Computed properties of Cu2HgSiSeS2Te (Cm)

This crystal was derived from Cu2HgSiSe3Te (Cm) by replacing 66.7% of the Se by S in an ordered pattern.

Method
The geometry is from HSE06 (our DFT code, 420 eV cutoff) under symmetry constraints. Single-point runs followed with r2SCAN+D3(BJ)+SOC (our DFT code). Values from r2SCAN (our DFT code) follow a separate relaxation.

Computing times, on virtual CPUs of a shared AMD EPYC server
Method | k-points | One run
HSE06 (our DFT code) | 6×6×5 | 2.3 min on 4 CPUs
HSE06 (VASP) | 3×3×3 | not given
r2SCAN (our DFT code) | 6×6×5 | 2.9 min on 1 CPU
r2SCAN+D3(BJ)+SOC (our DFT code) | 6×6×5 | 4.8 min on 2 CPUs
TASK (GPAW) | 6×6×5 | not given
revM11 (VASP) | 3×3×3 | not given
One run is the wall time to compute the 8-atom cell from scratch, at fixed geometry with those k-points, plus any analysis of its bands, orbitals and charges, which differs between methods. Semilocal runs correct the energies, forces and stresses of HSE06 (VASP) for a coarse k-mesh, and a single run's time leaves them out.

The formation energy's elemental references include the S8 molecule.

Structure
The crystal is monoclinic (Cm). Its primitive cell in JSON:
{"lattice_angstrom": [[2.4123, -4.0338, 3.2998], [2.4123, 4.0338, 3.2998], [-6.754, 0.0, -0.0005]], "species": ["Si", "Cu", "Cu", "Se", "S", "S", "Te", "Hg"], "fractional": [[0.9662, 0.9662, 0.4535], [0.7737, 0.2489, 0.021], [0.2489, 0.7737, 0.021], [0.8943, 0.8943, 0.7349], [0.0752, 0.6426, 0.2243], [0.6426, 0.0752, 0.2243], [0.3443, 0.3443, 0.7539], [0.501, 0.501, 0.4938]]}

Properties
Band gap (eV): HSE06 gives 1.18, r2SCAN gives 0.50, r2SCAN+D3(BJ)+SOC gives 0.54
Formation energy (eV/atom): HSE06 gives −0.402, r2SCAN gives −0.353
Volume per atom (Å³): HSE06 gives 22.47, r2SCAN gives 22.18
Harmonic-mean electron mass (m_e): HSE06 gives 0.169

In HSE06 the gap is indirect. revM11 typically makes a semiconductor's gap 4.3 eV too wide. The hybrid revM11 in the program VASP disagrees on the band gap, giving 5.69 eV.

Stability
At 0 K, PBEsol in our DFT code finds no imaginary vibration at the zone centre.